Relaxed structures: ZrTiAs

Hydrostatic pressure was applied to ZrTiAs. The atoms and the lattice relaxed at each pressure.

ZrTiAs (I4/mmm), relaxed in AM05 (VASP):
{"group": "I4/mmm", "cell": {"a": 3.739, "c": 14.733}, "sites": [["As", "4e", 0, 0, 0.371], ["Ti", "4c", 0, 0.5, 0], ["Zr", "4e", 0, 0, 0.1792]]}

ZrTiAs (I4/mmm), relaxed in rMS-RPBEl (VASP):
{"group": "I4/mmm", "cell": {"a": 3.781, "c": 14.876}, "sites": [["As", "4e", 0, 0, 0.3706], ["Ti", "4c", 0, 0.5, 0], ["Zr", "4e", 0, 0, 0.1791]]}

ZrTiAs (I4/mmm), relaxed in LDA (CP2K):
{"group": "I4/mmm", "cell": {"a": 3.709, "c": 14.638}, "sites": [["As", "4e", 0, 0, 0.3707], ["Ti", "4c", 0, 0.5, 0], ["Zr", "4e", 0, 0, 0.1793]]}

ZrTiAs (I4/mmm), at 5 GPa, relaxed in r2SCAN (our DFT code):
{"group": "I4/mmm", "cell": {"a": 3.736, "c": 14.727}, "sites": [["As", "4e", 0, 0, 0.3708], ["Ti", "4c", 0, 0.5, 0], ["Zr", "4e", 0, 0, 0.1794]]}

ZrTiAs (I4/mmm), at 5 GPa, relaxed in PBEsol (our DFT code):
{"group": "I4/mmm", "cell": {"a": 3.701, "c": 14.595}, "sites": [["As", "4e", 0, 0, 0.3707], ["Ti", "4c", 0, 0.5, 0], ["Zr", "4e", 0, 0, 0.1794]]}

ZrTiAs (I4/mmm), at 5 GPa, relaxed in AM05 (VASP):
{"group": "I4/mmm", "cell": {"a": 3.699, "c": 14.591}, "sites": [["As", "4e", 0, 0, 0.3708], ["Ti", "4c", 0, 0.5, 0], ["Zr", "4e", 0, 0, 0.1794]]}

ZrTiAs (I4/mmm), at 5 GPa, relaxed in rMS-RPBEl (VASP):
{"group": "I4/mmm", "cell": {"a": 3.738, "c": 14.718}, "sites": [["As", "4e", 0, 0, 0.3704], ["Ti", "4c", 0, 0.5, 0], ["Zr", "4e", 0, 0, 0.1794]]}

ZrTiAs (I4/mmm), at 5 GPa, relaxed in r2SCAN+SOC (our DFT code):
{"group": "I4/mmm", "cell": {"a": 3.735, "c": 14.729}, "sites": [["As", "4e", 0, 0, 0.3708], ["Ti", "4c", 0, 0.5, 0], ["Zr", "4e", 0, 0, 0.1794]]}

ZrTiAs (I4/mmm), at 5 GPa, relaxed in HSE06 (our DFT code):
{"group": "I4/mmm", "cell": {"a": 3.719, "c": 14.704}, "sites": [["As", "4e", 0, 0, 0.3711], ["Ti", "4c", 0, 0.5, 0], ["Zr", "4e", 0, 0, 0.1799]]}

ZrTiAs (I4/mmm), at 5 GPa, relaxed in LDA (CP2K):
{"group": "I4/mmm", "cell": {"a": 3.671, "c": 14.503}, "sites": [["As", "4e", 0, 0, 0.3706], ["Ti", "4c", 0, 0.5, 0], ["Zr", "4e", 0, 0, 0.1796]]}

ZrTiAs (I4/mmm), at 10 GPa, relaxed in r2SCAN (our DFT code):
{"group": "I4/mmm", "cell": {"a": 3.699, "c": 14.599}, "sites": [["As", "4e", 0, 0, 0.3707], ["Ti", "4c", 0, 0.5, 0], ["Zr", "4e", 0, 0, 0.1796]]}

ZrTiAs (I4/mmm), at 10 GPa, relaxed in PBEsol (our DFT code):
{"group": "I4/mmm", "cell": {"a": 3.665, "c": 14.472}, "sites": [["As", "4e", 0, 0, 0.3706], ["Ti", "4c", 0, 0.5, 0], ["Zr", "4e", 0, 0, 0.1797]]}

ZrTiAs (I4/mmm), at 10 GPa, relaxed in AM05 (VASP):
{"group": "I4/mmm", "cell": {"a": 3.663, "c": 14.468}, "sites": [["As", "4e", 0, 0, 0.3707], ["Ti", "4c", 0, 0.5, 0], ["Zr", "4e", 0, 0, 0.1797]]}

ZrTiAs (I4/mmm), at 10 GPa, relaxed in rMS-RPBEl (VASP):
{"group": "I4/mmm", "cell": {"a": 3.7, "c": 14.59}, "sites": [["As", "4e", 0, 0, 0.3704], ["Ti", "4c", 0, 0.5, 0], ["Zr", "4e", 0, 0, 0.1797]]}

ZrTiAs (I4/mmm), at 10 GPa, relaxed in r2SCAN+SOC (our DFT code):
{"group": "I4/mmm", "cell": {"a": 3.699, "c": 14.6}, "sites": [["As", "4e", 0, 0, 0.3707], ["Ti", "4c", 0, 0.5, 0], ["Zr", "4e", 0, 0, 0.1796]]}

ZrTiAs (I4/mmm), at 10 GPa, relaxed in HSE06 (our DFT code):
{"group": "I4/mmm", "cell": {"a": 3.684, "c": 14.575}, "sites": [["As", "4e", 0, 0, 0.371], ["Ti", "4c", 0, 0.5, 0], ["Zr", "4e", 0, 0, 0.1801]]}

ZrTiAs (I4/mmm), at 10 GPa, relaxed in LDA (CP2K):
{"group": "I4/mmm", "cell": {"a": 3.637, "c": 14.386}, "sites": [["As", "4e", 0, 0, 0.3705], ["Ti", "4c", 0, 0.5, 0], ["Zr", "4e", 0, 0, 0.1798]]}

ZrTiAs (I4/mmm), at 15 GPa, relaxed in r2SCAN (our DFT code):
{"group": "I4/mmm", "cell": {"a": 3.666, "c": 14.484}, "sites": [["As", "4e", 0, 0, 0.3706], ["Ti", "4c", 0, 0.5, 0], ["Zr", "4e", 0, 0, 0.1798]]}

ZrTiAs (I4/mmm), at 15 GPa, relaxed in PBEsol (our DFT code):
{"group": "I4/mmm", "cell": {"a": 3.633, "c": 14.361}, "sites": [["As", "4e", 0, 0, 0.3705], ["Ti", "4c", 0, 0.5, 0], ["Zr", "4e", 0, 0, 0.1799]]}

ZrTiAs (I4/mmm), at 15 GPa, relaxed in AM05 (VASP):
{"group": "I4/mmm", "cell": {"a": 3.631, "c": 14.357}, "sites": [["As", "4e", 0, 0, 0.3706], ["Ti", "4c", 0, 0.5, 0], ["Zr", "4e", 0, 0, 0.1799]]}

ZrTiAs (I4/mmm), at 15 GPa, relaxed in rMS-RPBEl (VASP):
{"group": "I4/mmm", "cell": {"a": 3.666, "c": 14.472}, "sites": [["As", "4e", 0, 0, 0.3703], ["Ti", "4c", 0, 0.5, 0], ["Zr", "4e", 0, 0, 0.1798]]}

ZrTiAs (I4/mmm), at 15 GPa, relaxed in r2SCAN+SOC (our DFT code):
{"group": "I4/mmm", "cell": {"a": 3.665, "c": 14.486}, "sites": [["As", "4e", 0, 0, 0.3706], ["Ti", "4c", 0, 0.5, 0], ["Zr", "4e", 0, 0, 0.1798]]}

ZrTiAs (I4/mmm), at 15 GPa, relaxed in HSE06 (our DFT code):
{"group": "I4/mmm", "cell": {"a": 3.652, "c": 14.46}, "sites": [["As", "4e", 0, 0, 0.3709], ["Ti", "4c", 0, 0.5, 0], ["Zr", "4e", 0, 0, 0.1802]]}

ZrTiAs (I4/mmm), at 15 GPa, relaxed in LDA (CP2K):
{"group": "I4/mmm", "cell": {"a": 3.607, "c": 14.279}, "sites": [["As", "4e", 0, 0, 0.3704], ["Ti", "4c", 0, 0.5, 0], ["Zr", "4e", 0, 0, 0.18]]}
